Relaxed structures: SrTiPt2Al

In SrTiPt2Al, one Al atom in 5 was replaced by Ge, Sn or Hg. All runs used one cell of 25 atoms, in which the atoms and the lattice relaxed.

SrTiPt2Al (I-4m2), relaxed in PBEsol:
{"group": "I-4m2", "cell": {"a": 4.171, "c": 11.381}, "sites": [["Al", "2c", 0, 0.5, 0.25], ["Pt", "4e", 0, 0, 0.3808], ["Sr", "2a", 0, 0, 0], ["Ti", "2d", 0, 0.5, 0.75]]}

SrTiPt2Al (I-4m2), relaxed in r2SCAN+SOC:
{"group": "I-4m2", "cell": {"a": 4.206, "c": 11.391}, "sites": [["Al", "2c", 0, 0.5, 0.25], ["Pt", "4e", 0, 0, 0.3795], ["Sr", "2a", 0, 0, 0], ["Ti", "2d", 0, 0.5, 0.75]]}

SrTiPt2Al (I-4m2), relaxed in HSE06:
{"group": "I-4m2", "cell": {"a": 4.187, "c": 11.524}, "sites": [["Al", "2c", 0, 0.5, 0.25], ["Pt", "4e", 0, 0, 0.3785], ["Sr", "2a", 0, 0, 0], ["Ti", "2d", 0, 0.5, 0.75]]}

SrTiPt2Al (I-4m2), relaxed in HISS:
{"group": "I-4m2", "cell": {"a": 4.18, "c": 11.498}, "sites": [["Al", "2c", 0, 0.5, 0.25], ["Pt", "4e", 0, 0, 0.3783], ["Sr", "2a", 0, 0, 0], ["Ti", "2d", 0, 0.5, 0.75]]}

Ge substituting for Al in SrTiPt2Al (I-4m2), 1 in 5, relaxed in r2SCAN:
{"group": "I-4", "cell": {"a": 9.376, "c": 11.477}, "sites": [["Al", "8g", 0.0977, 0.1986, 0.2466], ["Ge", "2d", 0, 0.5, 0.75], ["Pt", "4e", 0, 0, 0.3781], ["Pt", "8g", 0.1016, 0.7024, 0.8834], ["Pt", "8g", 0.1048, 0.7002, 0.1217], ["Sr", "2a", 0, 0, 0], ["Sr", "8g", 0.0999, 0.6982, 0.4992], ["Ti", "2c", 0, 0.5, 0.25], ["Ti", "8g", 0.0981, 0.2063, 0.7497]]}

Ge substituting for Al in SrTiPt2Al (I-4m2), 1 in 5, relaxed in PBEsol:
{"group": "I-4", "cell": {"a": 9.304, "c": 11.399}, "sites": [["Al", "8g", 0.098, 0.1985, 0.2467], ["Ge", "2d", 0, 0.5, 0.75], ["Pt", "4e", 0, 0, 0.3798], ["Pt", "8g", 0.1008, 0.7012, 0.8845], ["Pt", "8g", 0.1046, 0.7004, 0.1204], ["Sr", "2a", 0, 0, 0], ["Sr", "8g", 0.0999, 0.6986, 0.4989], ["Ti", "2c", 0, 0.5, 0.25], ["Ti", "8g", 0.0983, 0.2059, 0.7497]]}

Ge substituting for Al in SrTiPt2Al (I-4m2), 1 in 5, relaxed in r2SCAN+SOC:
{"group": "I-4", "cell": {"a": 9.394, "c": 11.387}, "sites": [["Al", "8g", 0.0981, 0.199, 0.2469], ["Ge", "2d", 0, 0.5, 0.75], ["Pt", "4e", 0, 0, 0.3785], ["Pt", "8g", 0.1012, 0.7016, 0.8827], ["Pt", "8g", 0.104, 0.7002, 0.1214], ["Sr", "2a", 0, 0, 0], ["Sr", "8g", 0.0998, 0.6986, 0.4994], ["Ti", "2c", 0, 0.5, 0.25], ["Ti", "8g", 0.0985, 0.2049, 0.7499]]}

Ge substituting for Al in SrTiPt2Al (I-4m2), 1 in 5, relaxed in HSE06:
{"group": "I-4", "cell": {"a": 9.355, "c": 11.507}, "sites": [["Al", "8g", 0.097, 0.1979, 0.2455], ["Ge", "2d", 0, 0.5, 0.75], ["Pt", "4e", 0, 0, 0.3773], ["Pt", "8g", 0.1016, 0.7027, 0.8826], ["Pt", "8g", 0.1059, 0.7, 0.1228], ["Sr", "2a", 0, 0, 0], ["Sr", "8g", 0.1, 0.697, 0.4989], ["Ti", "2c", 0, 0.5, 0.25], ["Ti", "8g", 0.0978, 0.2079, 0.749]]}

Ge substituting for Al in SrTiPt2Al (I-4m2), 1 in 5, relaxed in HISS:
{"group": "I-4", "cell": {"a": 9.334, "c": 11.489}, "sites": [["Al", "8g", 0.0966, 0.1975, 0.2451], ["Ge", "2d", 0, 0.5, 0.75], ["Pt", "4e", 0, 0, 0.3775], ["Pt", "8g", 0.1017, 0.703, 0.882], ["Pt", "8g", 0.1063, 0.6999, 0.1232], ["Sr", "2a", 0, 0, 0], ["Sr", "8g", 0.1002, 0.6961, 0.499], ["Ti", "2c", 0, 0.5, 0.25], ["Ti", "8g", 0.0976, 0.2083, 0.7484]]}

Sn substituting for Al in SrTiPt2Al (I-4m2), 1 in 5, relaxed in r2SCAN:
{"group": "I-4", "cell": {"a": 9.44, "c": 11.5}, "sites": [["Al", "8g", 0.0978, 0.2, 0.249], ["Pt", "4e", 0, 0, 0.3796], ["Pt", "8g", 0.1029, 0.7004, 0.1218], ["Pt", "8g", 0.1065, 0.7104, 0.8846], ["Sn", "2d", 0, 0.5, 0.75], ["Sr", "2a", 0, 0, 0], ["Sr", "8g", 0.0991, 0.6977, 0.4995], ["Ti", "2c", 0, 0.5, 0.25], ["Ti", "8g", 0.0994, 0.1999, 0.7491]]}

Sn substituting for Al in SrTiPt2Al (I-4m2), 1 in 5, relaxed in PBEsol:
{"group": "I-4", "cell": {"a": 9.366, "c": 11.427}, "sites": [["Al", "8g", 0.0979, 0.1999, 0.2493], ["Pt", "4e", 0, 0, 0.381], ["Pt", "8g", 0.1027, 0.7006, 0.1207], ["Pt", "8g", 0.1061, 0.7098, 0.8859], ["Sn", "2d", 0, 0.5, 0.75], ["Sr", "2a", 0, 0, 0], ["Sr", "8g", 0.099, 0.6979, 0.4994], ["Ti", "2c", 0, 0.5, 0.25], ["Ti", "8g", 0.0995, 0.1998, 0.7492]]}

Sn substituting for Al in SrTiPt2Al (I-4m2), 1 in 5, relaxed in r2SCAN+SOC:
{"group": "I-4", "cell": {"a": 9.455, "c": 11.417}, "sites": [["Al", "8g", 0.0982, 0.2002, 0.2491], ["Pt", "4e", 0, 0, 0.3797], ["Pt", "8g", 0.1024, 0.7004, 0.1216], ["Pt", "8g", 0.106, 0.7096, 0.8843], ["Sn", "2d", 0, 0.5, 0.75], ["Sr", "2a", 0, 0, 0], ["Sr", "8g", 0.0991, 0.6982, 0.4995], ["Ti", "2c", 0, 0.5, 0.25], ["Ti", "8g", 0.0996, 0.199, 0.7495]]}

Sn substituting for Al in SrTiPt2Al (I-4m2), 1 in 5, relaxed in HSE06:
{"group": "I-4", "cell": {"a": 9.411, "c": 11.543}, "sites": [["Al", "8g", 0.0971, 0.1992, 0.2488], ["Pt", "4e", 0, 0, 0.3797], ["Pt", "8g", 0.1033, 0.7005, 0.1229], ["Pt", "8g", 0.1069, 0.7112, 0.8833], ["Sn", "2d", 0, 0.5, 0.75], ["Sr", "2a", 0, 0, 0], ["Sr", "8g", 0.0994, 0.6957, 0.5], ["Ti", "2c", 0, 0.5, 0.25], ["Ti", "8g", 0.099, 0.2006, 0.7478]]}

Sn substituting for Al in SrTiPt2Al (I-4m2), 1 in 5, relaxed in HISS:
{"group": "I-4", "cell": {"a": 9.389, "c": 11.528}, "sites": [["Al", "8g", 0.0967, 0.1989, 0.2489], ["Pt", "4e", 0, 0, 0.3804], ["Pt", "8g", 0.1034, 0.7007, 0.1232], ["Pt", "8g", 0.1071, 0.7117, 0.8824], ["Sn", "2d", 0, 0.5, 0.75], ["Sr", "2a", 0, 0, 0], ["Sr", "8g", 0.0996, 0.6946, 0.5004], ["Ti", "2c", 0, 0.5, 0.25], ["Ti", "8g", 0.0987, 0.2006, 0.747]]}

Hg substituting for Al in SrTiPt2Al (I-4m2), 1 in 5, relaxed in r2SCAN:
{"group": "I-4", "cell": {"a": 9.431, "c": 11.51}, "sites": [["Al", "8g", 0.0967, 0.1993, 0.2521], ["Hg", "2d", 0, 0.5, 0.75], ["Pt", "4e", 0, 0, 0.3804], ["Pt", "8g", 0.1022, 0.7016, 0.1239], ["Pt", "8g", 0.1097, 0.7186, 0.8872], ["Sr", "2a", 0, 0, 0], ["Sr", "8g", 0.0971, 0.6951, 0.5017], ["Ti", "2c", 0, 0.5, 0.25], ["Ti", "8g", 0.0997, 0.2025, 0.7465]]}

Hg substituting for Al in SrTiPt2Al (I-4m2), 1 in 5, relaxed in PBEsol:
{"group": "I-4", "cell": {"a": 9.353, "c": 11.441}, "sites": [["Al", "8g", 0.0968, 0.1994, 0.2522], ["Hg", "2d", 0, 0.5, 0.75], ["Pt", "4e", 0, 0, 0.3818], ["Pt", "8g", 0.102, 0.7019, 0.1227], ["Pt", "8g", 0.1094, 0.7179, 0.8882], ["Sr", "2a", 0, 0, 0], ["Sr", "8g", 0.0971, 0.695, 0.5017], ["Ti", "2c", 0, 0.5, 0.25], ["Ti", "8g", 0.0994, 0.2026, 0.7468]]}

Hg substituting for Al in SrTiPt2Al (I-4m2), 1 in 5, relaxed in r2SCAN+SOC:
{"group": "I-4", "cell": {"a": 9.424, "c": 11.465}, "sites": [["Al", "8g", 0.097, 0.1993, 0.2517], ["Hg", "2d", 0, 0.5, 0.75], ["Pt", "4e", 0, 0, 0.3805], ["Pt", "8g", 0.1024, 0.7018, 0.1238], ["Pt", "8g", 0.109, 0.7176, 0.8874], ["Sr", "2a", 0, 0, 0], ["Sr", "8g", 0.0972, 0.6953, 0.5016], ["Ti", "2c", 0, 0.5, 0.25], ["Ti", "8g", 0.0996, 0.2025, 0.7468]]}

Hg substituting for Al in SrTiPt2Al (I-4m2), 1 in 5, relaxed in HSE06:
{"group": "I-4", "cell": {"a": 9.407, "c": 11.549}, "sites": [["Al", "8g", 0.0969, 0.1993, 0.2524], ["Hg", "2d", 0, 0.5, 0.75], ["Pt", "4e", 0, 0, 0.3799], ["Pt", "8g", 0.102, 0.7019, 0.1246], ["Pt", "8g", 0.1097, 0.7189, 0.8862], ["Sr", "2a", 0, 0, 0], ["Sr", "8g", 0.0969, 0.6951, 0.5017], ["Ti", "2c", 0, 0.5, 0.25], ["Ti", "8g", 0.1005, 0.2022, 0.7462]]}

Hg substituting for Al in SrTiPt2Al (I-4m2), 1 in 5, relaxed in HISS:
{"group": "I-4", "cell": {"a": 9.386, "c": 11.535}, "sites": [["Al", "8g", 0.0971, 0.1993, 0.2524], ["Hg", "2d", 0, 0.5, 0.75], ["Pt", "4e", 0, 0, 0.3798], ["Pt", "8g", 0.1018, 0.702, 0.1248], ["Pt", "8g", 0.1096, 0.719, 0.886], ["Sr", "2a", 0, 0, 0], ["Sr", "8g", 0.0968, 0.6951, 0.5018], ["Ti", "2c", 0, 0.5, 0.25], ["Ti", "8g", 0.1005, 0.202, 0.7463]]}
